Relaxed structures: MgAg2Ga5

In MgAg2Ga5, one Ga atom in 20 (site 2 of 3) was replaced by Si or Zn. All runs used one cell of 32 atoms, in which the atoms and the lattice relaxed.

MgAg2Ga5 (Pbam), relaxed in PBEsol:
{"group": "Pbam", "cell": {"a": 5.483, "b": 13.107, "c": 3.884}, "sites": [["Ag", "4h", 0.2463, 0.1259, 0.5], ["Ga", "2c", 0, 0.5, 0], ["Ga", "4g", 0.0038, 0.2485, 0], ["Ga", "4h", 0.2422, 0.3717, 0.5], ["Mg", "2a", 0, 0, 0]]}

MgAg2Ga5 (Pbam), relaxed in HSE06:
{"group": "Pbam", "cell": {"a": 5.528, "b": 13.363, "c": 3.945}, "sites": [["Ag", "4h", 0.2444, 0.1252, 0.5], ["Ga", "2c", 0, 0.5, 0], ["Ga", "4g", 0.0035, 0.2503, 0], ["Ga", "4h", 0.2426, 0.3715, 0.5], ["Mg", "2a", 0, 0, 0]]}

MgAg2Ga5 (Pbam), relaxed in HSE12:
{"group": "Pbam", "cell": {"a": 5.517, "b": 13.345, "c": 3.946}, "sites": [["Ag", "4h", 0.2444, 0.1253, 0.5], ["Ga", "2c", 0, 0.5, 0], ["Ga", "4g", 0.0033, 0.2508, 0], ["Ga", "4h", 0.2427, 0.3713, 0.5], ["Mg", "2a", 0, 0, 0]]}

Si substituting for Ga (site 2 of 3) in MgAg2Ga5 (Pbam), 1 in 20, relaxed in PBEsol:
32
Lattice="-5.4997 0.0309 -3.9197 5.4997 -0.0309 -3.9197 0.0735 -12.8934 0" pbc="T T T"
Ag 1.46 -11.276 -5.891
Ga -1.294 -11.193 -5.901
Ga 1.335 -8.166 -5.928
Ag -1.393 -8.049 -5.87
Ga -1.33 -4.761 -5.883
Ag 1.398 -4.844 -5.873
Ga 1.42 -1.661 -5.89
Ag -1.351 -1.609 -5.893
Mg 0.087 -12.885 -3.92
Ga 2.842 -12.862 -3.92
Mg -5.408 -12.849 -3.92
Si -5.352 -9.679 -3.92
Ga -2.638 -9.671 -3.92
Ga 0.122 -9.668 -3.92
Ga 2.896 -9.653 -3.92
Ga 0.014 -6.465 -3.92
Mg 2.748 -6.482 -3.92
Ga 5.508 -6.502 -3.92
Mg -2.741 -6.424 -3.92
Ga 5.482 -3.253 -3.92
Ga -2.774 -3.233 -3.92
Ga -0.023 -3.199 -3.92
Ga 2.727 -3.245 -3.92
Ga -2.728 -0.002 -3.92
Ag -1.393 -8.049 -1.97
Ga -1.33 -4.761 -1.956
Ag 1.398 -4.844 -1.966
Ag 1.46 -11.276 -1.949
Ga -1.294 -11.193 -1.939
Ga 1.335 -8.166 -1.911
Ga 1.42 -1.661 -1.949
Ag -1.351 -1.609 -1.946

Si substituting for Ga (site 2 of 3) in MgAg2Ga5 (Pbam), 1 in 20, relaxed in HSE06:
32
Lattice="-5.5196 0.0376 -3.9849 5.5196 -0.0376 -3.9849 0.0877 -13.1936 0" pbc="T T T"
Ga -1.279 -11.461 -5.995
Ag 1.47 -11.54 -5.973
Ga 1.329 -8.368 -6.047
Ag 1.41 -4.969 -5.965
Ga -1.341 -4.87 -5.982
Ga 1.445 -1.676 -5.999
Ag -1.324 -1.646 -6.002
Ag -1.43 -8.219 -5.949
Mg 0.108 -13.19 -3.985
Ga 2.877 -13.153 -3.985
Mg -5.402 -13.119 -3.985
Si -5.344 -9.865 -3.985
Ga -2.635 -9.947 -3.985
Ga 2.945 -9.898 -3.985
Ga 0.136 -9.843 -3.985
Ga 5.516 -6.682 -3.985
Mg -2.762 -6.563 -3.985
Ga 0.006 -6.613 -3.985
Mg 2.749 -6.648 -3.985
Ga 5.515 -3.366 -3.985
Ga -2.773 -3.297 -3.985
Ga -0.012 -3.287 -3.985
Ga 2.743 -3.301 -3.985
Ga -2.729 -0.022 -3.985
Ga -1.279 -11.461 -1.974
Ag 1.47 -11.54 -1.997
Ag -1.43 -8.219 -2.021
Ag 1.41 -4.969 -2.005
Ga -1.341 -4.87 -1.988
Ga 1.445 -1.676 -1.97
Ag -1.324 -1.646 -1.968
Ga 1.329 -8.368 -1.923

Zn substituting for Ga (site 2 of 3) in MgAg2Ga5 (Pbam), 1 in 20, relaxed in PBEsol:
32
Lattice="-5.4485 -0.0021 -3.8639 5.4485 0.0021 -3.8639 -0.0046 -13.1867 0" pbc="T T T"
Ag 1.306 -11.466 -5.852
Ga -1.434 -11.496 -5.82
Ag -1.365 -8.296 -5.823
Ga 1.322 -8.299 -5.798
Ga -1.309 -4.904 -5.796
Ag 1.392 -4.949 -5.816
Ag -1.33 -1.661 -5.776
Ga 1.417 -1.667 -5.778
Ga -2.73 -13.186 -3.864
Ga 2.706 -13.177 -3.864
Mg -0.006 -13.132 -3.864
Ga -0.009 -9.928 -3.864
Ga 2.738 -9.87 -3.864
Zn 5.426 -9.905 -3.864
Ga -2.76 -9.843 -3.864
Ga -5.439 -6.62 -3.864
Mg -2.705 -6.625 -3.864
Ga 0.009 -6.608 -3.864
Mg 2.728 -6.6 -3.864
Ga -2.735 -3.322 -3.864
Ga 0.001 -3.289 -3.864
Ga 2.718 -3.341 -3.864
Ga 5.442 -3.249 -3.864
Mg 5.439 -0.002 -3.864
Ag -1.33 -1.661 -1.952
Ga 1.417 -1.667 -1.95
Ga -1.434 -11.496 -1.908
Ag 1.306 -11.466 -1.875
Ag -1.365 -8.296 -1.905
Ga 1.322 -8.299 -1.93
Ga -1.309 -4.904 -1.932
Ag 1.392 -4.949 -1.912

Zn substituting for Ga (site 2 of 3) in MgAg2Ga5 (Pbam), 1 in 20, relaxed in HSE06:
32
Lattice="-5.4944 -0.0061 -3.9242 5.4944 0.0061 -3.9242 -0.0141 -13.4526 0" pbc="T T T"
Ga -1.461 -11.746 -5.909
Ag 1.294 -11.704 -5.939
Ag -1.389 -8.452 -5.91
Ga 1.335 -8.455 -5.887
Ag 1.408 -5.056 -5.906
Ga -1.327 -4.987 -5.885
Ag -1.334 -1.686 -5.867
Ga 1.425 -1.712 -5.868
Mg -0.017 -13.402 -3.924
Ga -2.784 -10.063 -3.924
Ga -0.014 -10.107 -3.924
Ga 2.752 -10.085 -3.924
Zn 5.467 -10.083 -3.924
Ga -5.488 -6.76 -3.924
Mg -2.731 -6.751 -3.924
Ga 0.006 -6.73 -3.924
Mg 2.751 -6.727 -3.924
Ga -2.759 -3.369 -3.924
Ga -0.001 -3.375 -3.924
Ga 2.742 -3.387 -3.924
Ga 5.489 -3.338 -3.924
Ga -2.752 -0.002 -3.924
Ga 2.73 0.003 -3.924
Mg 5.486 -0.004 -3.924
Ga 1.335 -8.455 -1.961
Ga -1.327 -4.987 -1.963
Ag -1.334 -1.686 -1.982
Ga 1.425 -1.712 -1.981
Ga -1.461 -11.746 -1.94
Ag 1.294 -11.704 -1.91
Ag -1.389 -8.452 -1.938
Ag 1.408 -5.056 -1.943

Zn substituting for Ga (site 2 of 3) in MgAg2Ga5 (Pbam), 1 in 20, relaxed in HSE12:
32
Lattice="-5.4797 -0.0072 -3.9229 5.4797 0.0072 -3.9229 -0.0167 -13.4451 0" pbc="T T T"
Ga -1.461 -11.742 -5.907
Ag 1.286 -11.695 -5.936
Ag -1.39 -8.451 -5.908
Ga 1.329 -8.447 -5.887
Ga -1.324 -4.986 -5.884
Ag 1.403 -5.049 -5.904
Ag -1.329 -1.688 -5.864
Ga 1.422 -1.708 -5.866
Ga -2.761 -13.446 -3.923
Mg -0.02 -13.393 -3.923
Ga -2.778 -10.067 -3.923
Ga -0.016 -10.093 -3.923
Ga 2.738 -10.086 -3.923
Zn 5.449 -10.071 -3.923
Ga -5.475 -6.76 -3.923
Mg -2.725 -6.747 -3.923
Ga 0.004 -6.725 -3.923
Mg 2.742 -6.724 -3.923
Ga -2.75 -3.363 -3.923
Ga 0.002 -3.377 -3.923
Ga 2.738 -3.381 -3.923
Ga 2.723 0 -3.923
Mg 5.471 -0.003 -3.923
Ga 1.329 -8.447 -1.959
Ga -1.324 -4.986 -1.962
Ag -1.329 -1.688 -1.981
Ga 1.422 -1.708 -1.98
Ga -1.461 -11.742 -1.938
Ag 1.286 -11.695 -1.91
Ag -1.39 -8.451 -1.938
Ag 1.403 -5.049 -1.942
Ga -0.003 -3.346 0
